Relaxed structures: Sr2Fe2OS2Cl2

A uniaxial stress strained Sr2Fe2OS2Cl2 along [001]. Positive strain is tensile. The atoms and the rest of the lattice relaxed, so that the only stress is the imposed one.

Sr2Fe2OS2Cl2 (I4/mmm), -2% uniaxial strain along [001], spin-polarized, relaxed in r2SCAN:
{"group": "I4/mmm", "cell": {"a": 4.251, "c": 19.03}, "sites": [["Cl", "4d", 0, 0.5, 0.25], ["Fe", "4c", 0, 0.5, 0], ["O", "2a", 0, 0, 0], ["S", "4e", 0, 0, 0.4158], ["Sr", "4e", 0, 0, 0.1505]]}

Sr2Fe2OS2Cl2 (I4/mmm), -2% uniaxial strain along [001], spin-polarized, relaxed in PBEsol:
{"group": "I4/mmm", "cell": {"a": 4.189, "c": 18.719}, "sites": [["Cl", "4d", 0, 0.5, 0.25], ["Fe", "4c", 0, 0.5, 0], ["O", "2a", 0, 0, 0], ["S", "4e", 0, 0, 0.4161], ["Sr", "4e", 0, 0, 0.1497]]}

Sr2Fe2OS2Cl2 (I4/mmm), -2% uniaxial strain along [001], spin-polarized, relaxed in HSE06:
{"group": "I4/mmm", "cell": {"a": 4.269, "c": 19.114}, "sites": [["Cl", "4d", 0, 0.5, 0.25], ["Fe", "4c", 0, 0.5, 0], ["O", "2a", 0, 0, 0], ["S", "4e", 0, 0, 0.4153], ["Sr", "4e", 0, 0, 0.1514]]}

Sr2Fe2OS2Cl2 (I4/mmm), -1% uniaxial strain along [001], spin-polarized, relaxed in r2SCAN:
{"group": "I4/mmm", "cell": {"a": 4.243, "c": 19.224}, "sites": [["Cl", "4d", 0, 0.5, 0.25], ["Fe", "4c", 0, 0.5, 0], ["O", "2a", 0, 0, 0], ["S", "4e", 0, 0, 0.4163], ["Sr", "4e", 0, 0, 0.1508]]}

Sr2Fe2OS2Cl2 (I4/mmm), -1% uniaxial strain along [001], spin-polarized, relaxed in PBEsol:
{"group": "I4/mmm", "cell": {"a": 4.182, "c": 18.911}, "sites": [["Cl", "4d", 0, 0.5, 0.25], ["Fe", "4c", 0, 0.5, 0], ["O", "2a", 0, 0, 0], ["S", "4e", 0, 0, 0.4165], ["Sr", "4e", 0, 0, 0.1499]]}

Sr2Fe2OS2Cl2 (I4/mmm), -1% uniaxial strain along [001], spin-polarized, relaxed in HSE06:
{"group": "I4/mmm", "cell": {"a": 4.262, "c": 19.309}, "sites": [["Cl", "4d", 0, 0.5, 0.25], ["Fe", "4c", 0, 0.5, 0], ["O", "2a", 0, 0, 0], ["S", "4e", 0, 0, 0.4157], ["Sr", "4e", 0, 0, 0.1516]]}

Sr2Fe2OS2Cl2 (I4/mmm), +1% uniaxial strain along [001], spin-polarized, relaxed in r2SCAN:
{"group": "I4/mmm", "cell": {"a": 4.23, "c": 19.613}, "sites": [["Cl", "4d", 0, 0.5, 0.25], ["Fe", "4c", 0, 0.5, 0], ["O", "2a", 0, 0, 0], ["S", "4e", 0, 0, 0.4171], ["Sr", "4e", 0, 0, 0.1513]]}

Sr2Fe2OS2Cl2 (I4/mmm), +1% uniaxial strain along [001], spin-polarized, relaxed in PBEsol:
{"group": "I4/mmm", "cell": {"a": 4.168, "c": 19.293}, "sites": [["Cl", "4d", 0, 0.5, 0.25], ["Fe", "4c", 0, 0.5, 0], ["O", "2a", 0, 0, 0], ["S", "4e", 0, 0, 0.4173], ["Sr", "4e", 0, 0, 0.1505]]}

Sr2Fe2OS2Cl2 (I4/mmm), +1% uniaxial strain along [001], spin-polarized, relaxed in HSE06:
{"group": "I4/mmm", "cell": {"a": 4.249, "c": 19.699}, "sites": [["Cl", "4d", 0, 0.5, 0.25], ["Fe", "4c", 0, 0.5, 0], ["O", "2a", 0, 0, 0], ["S", "4e", 0, 0, 0.4165], ["Sr", "4e", 0, 0, 0.1522]]}

Sr2Fe2OS2Cl2 (I4/mmm), +2% uniaxial strain along [001], spin-polarized, relaxed in r2SCAN:
{"group": "I4/mmm", "cell": {"a": 4.223, "c": 19.807}, "sites": [["Cl", "4d", 0, 0.5, 0.25], ["Fe", "4c", 0, 0.5, 0], ["O", "2a", 0, 0, 0], ["S", "4e", 0, 0, 0.4175], ["Sr", "4e", 0, 0, 0.1516]]}

Sr2Fe2OS2Cl2 (I4/mmm), +2% uniaxial strain along [001], spin-polarized, relaxed in PBEsol:
{"group": "I4/mmm", "cell": {"a": 4.162, "c": 19.484}, "sites": [["Cl", "4d", 0, 0.5, 0.25], ["Fe", "4c", 0, 0.5, 0], ["O", "2a", 0, 0, 0], ["S", "4e", 0, 0, 0.4177], ["Sr", "4e", 0, 0, 0.1508]]}

Sr2Fe2OS2Cl2 (I4/mmm), +2% uniaxial strain along [001], spin-polarized, relaxed in HSE06:
{"group": "I4/mmm", "cell": {"a": 4.243, "c": 19.894}, "sites": [["Cl", "4d", 0, 0.5, 0.25], ["Fe", "4c", 0, 0.5, 0], ["O", "2a", 0, 0, 0], ["S", "4e", 0, 0, 0.4168], ["Sr", "4e", 0, 0, 0.1525]]}

Sr2Fe2OS2Cl2 (I4/mmm), +2% uniaxial strain along [001], other dimensions held, spin-polarized, relaxed in r2SCAN:
{"group": "I4/mmm", "cell": {"a": 4.236, "c": 19.807}, "sites": [["Cl", "4d", 0, 0.5, 0.25], ["Fe", "4c", 0, 0.5, 0], ["O", "2a", 0, 0, 0], ["S", "4e", 0, 0, 0.4175], ["Sr", "4e", 0, 0, 0.1517]]}

Sr2Fe2OS2Cl2 (I4/mmm), +2% uniaxial strain along [001], other dimensions held, spin-polarized, relaxed in PBEsol:
{"group": "I4/mmm", "cell": {"a": 4.175, "c": 19.484}, "sites": [["Cl", "4d", 0, 0.5, 0.25], ["Fe", "4c", 0, 0.5, 0], ["O", "2a", 0, 0, 0], ["S", "4e", 0, 0, 0.4178], ["Sr", "4e", 0, 0, 0.1509]]}

Sr2Fe2OS2Cl2 (I4/mmm), +2% uniaxial strain along [001], other dimensions held, spin-polarized, relaxed in HSE06:
{"group": "I4/mmm", "cell": {"a": 4.256, "c": 19.894}, "sites": [["Cl", "4d", 0, 0.5, 0.25], ["Fe", "4c", 0, 0.5, 0], ["O", "2a", 0, 0, 0], ["S", "4e", 0, 0, 0.4169], ["Sr", "4e", 0, 0, 0.1526]]}
